Orthorhombic WAlSe3S from first principles

This crystal was modelled from WAlO4 (Cmmm) by replacing O by S, then replacing 75% of the S by Se in an ordered pattern.

Method
The geometry is from r2SCAN (500 eV cutoff) under symmetry constraints. Values from the hybrid HSE06, PBEsol and the machine-learned potential SevenNet-l3i5 follow a separate relaxation.

Computing times, on virtual CPUs of a shared AMD EPYC server
Method | k-points | One run
r2SCAN | 7×7×11 | 2.2 min on 1 CPU
PBEsol | 7×7×11 | 63 s on 1 CPU
HSE06 | 6×6×9 | 1.7 min on 6 CPUs
SevenNet-l3i5 | n/a | under 1 s on 1 CPU
One run is the wall time to compute the 6-atom cell from scratch, at fixed geometry with those k-points, plus any analysis of its bands, orbitals and charges, which differs between methods.

A machine-learned potential finds that this structure, once disturbed, distorts and gains at least 103 meV per atom. The formation energy's elemental references include the S8 molecule. HSE06 tends to make a metal's bands too wide and its moments too large, so a GGA is often nearer to measurement. The density of states is a broadened average over interpolated bands, and can be 20% or more from the value at the Fermi level itself.

Structure
The crystal is orthorhombic, Amm2 (No. 38), with a = 3.529 Å, b = 8.967 Å, c = 8.266 Å. Its sites are S 2b (1/2, 0, 0.194); Se 2b (1/2, 0, 0.808), 4d (0, 0.306, 0.013); Al 2a (0, 0, 0.001); W 2b (1/2, 0, 0.471).

Stability
At 0 K, r2SCAN finds it unstable, with imaginary vibration at the zone centre (down to 46i cm⁻¹).

Properties
Method | Formation energy (eV/atom) | Volume per atom (Å³) | Density of states within 0.4 eV of E_F (states/eV per atom)
r2SCAN | −0.485 | 21.80 | 0.34
HSE06 | −0.409 | 21.75 | 0.22
PBEsol | −0.402 | 21.08 | 0.41
SevenNet-l3i5 | −0.384 | 22.12 | n/a

It has no band gap in r2SCAN, and the states at the Fermi level are mainly W d and Se p. It has none in HSE06 either.